Crystal record: Nd3Fe6Bi2Sb3 (Pmmn)

The starting structure is that of Ce3Pd6Sb5 (Pmmn), with Ce replaced by Nd, Pd replaced by Fe, and the Sb on one of its sites replaced by Bi.

Method
VASP relaxed the atoms and the lattice in PBE, with PBE PAW potentials (Fe_pv, Sb, Nd_3, Bi), a 520 eV cutoff, Gaussian smearing of 0.1 eV and 6×2×3 k-points along the computed cell's own vectors. The spins are collinear and spin–orbit coupling is left out, so no moment has an orbital part. An atom's moment is the part within a sphere round it, so the atoms' moments needn't add up to the cell's. In a test, such moments on V to Ni lay typically 0.2 to 0.4 μB from measured ordered moments. In a test, a search of spin orders like the one below ended with antiparallel spins for three in four known antiferromagnets, and with parallel ones for seven in eight ferromagnets.

Computing times, on virtual CPUs of a shared server
Method | k-points | Work | Runs | Total CPU time
PBE (VASP) | 6×2×3 | 1 cell of 28 atoms, relaxed | 19 | 41 h
A total includes any relaxation, mostly from another method's geometry, and further runs for band edges, spin states, other properties or references, whose cells and meshes can differ.

The 4f electrons of Nd are frozen in the core, as in Nd³⁺, so no computed moment includes theirs. By Hund's rules the free ion has 3.27 μB, from spin and orbit together, and a crystal's field can lower that. The PBE formation energy is against the pure elements, each relaxed by the same method, and has no fitted corrections. In a test on known compounds, such values lay typically 0.05 eV per atom from measured enthalpies, and over 0.18 in one case of ten. It doesn't show whether the crystal is stable against other compounds.

Structure
The crystal is orthorhombic, Pmmn (No. 59, origin choice 1), with a = 4.333 Å, b = 12.773 Å, c = 10.745 Å. These and the sites are of the conventional cell, and the computed one has 28 atoms.

Element | Site | Position | Spin moment in PBE, without the 4f electrons of Nd (μB)
Fe | 4e | 0, 0.3710, 0.5096 | 2.37
Fe | 4e | 0, 0.1547, 0.8637 | −2.28
Fe | 2a | 0, 0, 0.9798 | −2.50
Fe | 2a | 0, 0, 0.4746 | 2.55
Sb | 4e | 0, 0.1698, 0.6205 | −0.01
Sb | 2b | 1/2, 0, 0.3087 | −0.01
Nd | 4e | 0, 0.1789, 0.2521 | 0.00
Nd | 2b | 0, 1/2, 0.2588 | 0.03
Bi | 4e | 0, 0.3590, 0.9861 | 0.05

Results
Property | Method and value
Net spin moment of the 28-atom cell, without the 4f electrons of Nd | PBE gives 0.30 μB
Formation energy | PBE gives −0.223 eV/atom
Volume | PBE gives 21.24 Å³ per atom

In PBE the state given has antiparallel spins that don't cancel, and no gap or one of under 0.1 eV. Its spins started with sizes of 3 μB on Fe. The crystal was first relaxed from a start with parallel spins, and two other patterns of signs were then tried at that geometry. The lower lay 26 meV per atom of Fe below the first state, so it was relaxed in its turn and is the one given. The first had parallel spins, with a net moment of 27.88 μB for this cell. An order that wasn't tried may lie lower. The relaxation kept the symmetry of the atoms and their starting spins. Any distortions of under 0.02 Å were then averaged out.